Computed properties of TiNbSe2Te2 (C2/m)

This crystal was built from WMoSe2Te2 (C2/m; itself made from MoSeTe by substitution) by replacing W by Ti, then replacing Mo by Nb.

Structure relaxed by r2SCAN+D3(BJ) in the program VASP. Relaxed separately: rev-vdW-DF2 (VASP) and vdW-DF2 (VASP).

Computing times, on virtual CPUs of a shared Intel Xeon server
Method | k-points | One run
r2SCAN+D3(BJ) (VASP) | 8×5×8 | 2.5 min on 16 CPUs
rev-vdW-DF2 (VASP) | 8×5×8 | 3.3 min on 12 CPUs
vdW-DF2 (VASP) | 8×5×8 | 4.7 min on 16 CPUs
One run is the wall time to compute the 12-atom cell from scratch, at fixed geometry with those k-points, plus any analysis of its bands, orbitals and charges, which differs between methods.

vdW-DF2 is the second nonlocal van der Waals functional, made for molecules. The density of states is a broadened average over interpolated bands, and can be 20% or more from the value at the Fermi level itself.

Property | r2SCAN+D3(BJ) | rev-vdW-DF2 | vdW-DF2
Formation energy (eV/atom) | −0.825 | −0.717 | −0.652
Volume per atom (Å³) | 24.79 | 24.62 | 28.42
Density of states within 0.4 eV of E_F (states/eV per atom) | 0.63 | 0.74 | 0.75

It has no band gap in r2SCAN+D3(BJ), and the states at the Fermi level are mainly Nb d and Ti d.

{"space_group": "C2/m (No. 12)", "abc_angstrom": [27.312, 3.583, 6.224], "angles": [90, 102.37, 90], "sites": [["Se", "4i", 0.6935, 0, 0.0159], ["Se", "4i", 0.1935, 0, 0.5229], ["Nb", "4i", 0.6364, 0, 0.2937], ["Te", "4i", 0.4345, 0, 0.1069], ["Te", "4i", 0.0656, 0, 0.3966], ["Ti", "4i", 0.1371, 0, 0.7991]]}